Relaxed structures: CsSrCl3

In CsSrCl3, a fraction x of the Cl atoms was replaced by Br. Every composition used one cell of 5 atoms with 3 of these sites, and the atoms and the lattice relaxed.

CsSrCl3 (Cm), unstable to distortion according to a learned potential, relaxed in PBEsol (GPAW):
{"group": "Cm", "cell": {"a": 7.941, "b": 7.926, "c": 5.624, "beta": 90.35}, "sites": [["Cl", "2a", 0.0096, 0.5, 0.9866], ["Cl", "4b", 0.2514, 0.2503, 0.4657], ["Cs", "2a", 0.4902, 0.5, 0.0322], ["Sr", "2a", 0.0007, 0.5, 0.4888]]}

CsSrBrCl2 (P4mm), unstable to distortion according to a learned potential, relaxed in LAK (VASP):
{"group": "P4mm", "cell": {"a": 5.657, "c": 6.051}, "sites": [["Br", "1b", 0.5, 0.5, 0.0042], ["Cl", "2c", 0, 0.5, 0.5344], ["Cs", "1a", 0, 0, 0.9315], ["Sr", "1b", 0.5, 0.5, 0.4988]]}

CsSrBrCl2 (P4mm), unstable to distortion according to a learned potential, relaxed in rev-vdW-DF2 (CP2K):
{"group": "P4mm", "cell": {"a": 5.655, "c": 6.024}, "sites": [["Br", "1a", 0, 0, 0.9986], ["Cl", "2c", 0, 0.5, 0.4727], ["Cs", "1b", 0.5, 0.5, 0.0497], ["Sr", "1a", 0, 0, 0.5029]]}

CsSrBr2Cl (Pm), unstable to distortion according to a learned potential, relaxed in LAK (VASP):
{"group": "Pm", "cell": {"a": 5.987, "b": 5.614, "c": 6.018, "beta": 90.0}, "sites": [["Br", "1b", 0.0005, 0.5, 0.5023], ["Br", "1b", 0.5009, 0.5, 0.0163], ["Cl", "1a", 0.5009, 0, 0.5679], ["Cs", "1a", 0.0006, 0, 0.9618], ["Sr", "1b", 0.5004, 0.5, 0.5128]]}

CsSrBr2Cl (Pm), unstable to distortion according to a learned potential, relaxed in rev-vdW-DF2 (CP2K):
{"group": "Pm", "cell": {"a": 5.979, "b": 5.615, "c": 5.996, "beta": 90.01}, "sites": [["Br", "1a", 0.0008, 0, 0.4997], ["Br", "1a", 0.4992, 0, 0.9865], ["Cl", "1b", 0.5038, 0.5, 0.4437], ["Cs", "1b", 0.9988, 0.5, 0.0199], ["Sr", "1a", 0.5007, 0, 0.4892]]}
